Relaxed structures: NbS2

In NbS2, a fraction x of the Nb atoms was replaced by V. Every composition used one cell of 9 atoms with 3 of these sites, and the atoms and the lattice relaxed.

NbS2 (Cm), relaxed in r2SCAN+D3(BJ) (our DFT code):
{"group": "Cm", "cell": {"a": 5.772, "b": 3.332, "c": 6.364, "beta": 107.62}, "sites": [["Nb", "2a", 0.0001, 0, 0.0002], ["S", "2a", 0.0811, 0.5, 0.7437], ["S", "2a", 0.252, 0.5, 0.2557]]}

NbS2 (Cm), relaxed in rVV10 (our DFT code):
{"group": "Cm", "cell": {"a": 5.843, "b": 3.373, "c": 6.399, "beta": 107.73}, "sites": [["Nb", "2a", 0.4999, 0.5, 0.9997], ["S", "2a", 0.2473, 0, 0.7419], ["S", "2a", 0.4196, 0, 0.2588]]}

NbS2 (Cm), relaxed in vdW-DF2 (VASP):
{"group": "Cm", "cell": {"a": 5.963, "b": 3.443, "c": 6.639, "beta": 107.45}, "sites": [["Nb", "2a", 0.5, 0.5, 0.9999], ["S", "2a", 0.2502, 0, 0.7511], ["S", "2a", 0.4166, 0, 0.2494]]}

NbS2 (Cm), relaxed in HSE06+D3(BJ) (our DFT code):
{"group": "Cm", "cell": {"a": 5.673, "b": 3.275, "c": 6.135, "beta": 107.97}, "sites": [["Nb", "2a", 0.4999, 0.5, 0.9996], ["S", "2a", 0.2448, 0, 0.7347], ["S", "2a", 0.4221, 0, 0.2661]]}

Nb2VS6 (Cm), spin-polarized, relaxed in rVV10 (our DFT code):
{"group": "Cm", "cell": {"a": 5.773, "b": 9.997, "c": 6.36, "beta": 107.44}, "sites": [["Nb", "4b", 0.5, 0.1667, 0.9997], ["S", "2a", 0.2399, 0, 0.7454], ["S", "2a", 0.4083, 0, 0.2556], ["S", "4b", 0.2537, 0.3379, 0.745], ["S", "4b", 0.4225, 0.3379, 0.2555], ["V", "2a", 0.4999, 0.5, 0.9999]]}

Nb2VS6 (Cm), spin-polarized, relaxed in vdW-DF2 (VASP):
{"group": "Cm", "cell": {"a": 5.899, "b": 10.217, "c": 6.607, "beta": 107.39}, "sites": [["Nb", "4b", 0, 0.3334, 0.9998], ["S", "2a", 0.2437, 0, 0.7538], ["S", "2a", 0.4087, 0, 0.247], ["S", "4b", 0.2544, 0.3369, 0.7534], ["S", "4b", 0.4196, 0.3368, 0.2469], ["V", "2a", 0.4999, 0.5, 0.0001]]}

Nb2VS6 (Cm), spin-polarized, relaxed in HSE06+D3(BJ) (our DFT code):
{"group": "Cm", "cell": {"a": 5.623, "b": 9.739, "c": 6.15, "beta": 107.74}, "sites": [["Nb", "4b", 0.4998, 0.1667, 0.9994], ["S", "2a", 0.24, 0, 0.7395], ["S", "2a", 0.4139, 0, 0.2615], ["S", "4b", 0.2497, 0.3366, 0.7391], ["S", "4b", 0.4237, 0.3363, 0.2615], ["V", "2a", 0.0001, 0, 0.0004]]}

NbV2S6 (Cm), spin-polarized, relaxed in rVV10 (our DFT code):
{"group": "Cm", "cell": {"a": 5.674, "b": 9.825, "c": 6.315, "beta": 107.3}, "sites": [["Nb", "2a", 0.0001, 0, 0.9997], ["S", "2a", 0.261, 0, 0.7477], ["S", "2a", 0.4286, 0, 0.2526], ["S", "4b", 0.2443, 0.3277, 0.7482], ["S", "4b", 0.4111, 0.3278, 0.2526], ["V", "4b", 0.4999, 0.1667, 0.9997]]}

NbV2S6 (Cm), spin-polarized, relaxed in HSE06+D3(BJ) (our DFT code):
{"group": "Cm", "cell": {"a": 5.511, "b": 9.542, "c": 6.108, "beta": 107.43}, "sites": [["Nb", "2a", 0.5, 0.5, 0.9994], ["S", "2a", 0.2587, 0, 0.7424], ["S", "2a", 0.4304, 0, 0.2578], ["S", "4b", 0.2426, 0.3279, 0.7431], ["S", "4b", 0.4131, 0.3281, 0.2578], ["V", "4b", 0.4999, 0.1666, 0.9999]]}

VS2 (R3m), spin-polarized, relaxed in r2SCAN+D3(BJ) (our DFT code):
{"group": "R3m", "cell": {"a": 3.169, "c": 17.966}, "sites": [["S", "3a", 0, 0, 0.2512], ["S", "3a", 0, 0, 0.4156], ["V", "3a", 0, 0, 0]]}

VS2 (R3m), spin-polarized, relaxed in rVV10 (our DFT code):
{"group": "R3m", "cell": {"a": 3.213, "c": 17.931}, "sites": [["S", "3a", 0, 0, 0.2502], ["S", "3a", 0, 0, 0.4167], ["V", "3a", 0, 0, 0.9999]]}

VS2 (R3m), spin-polarized, relaxed in HSE06+D3(BJ) (our DFT code):
{"group": "R3m", "cell": {"a": 3.112, "c": 17.365}, "sites": [["S", "3a", 0, 0, 0.2487], ["S", "3a", 0, 0, 0.4181], ["V", "3a", 0, 0, 0.9999]]}
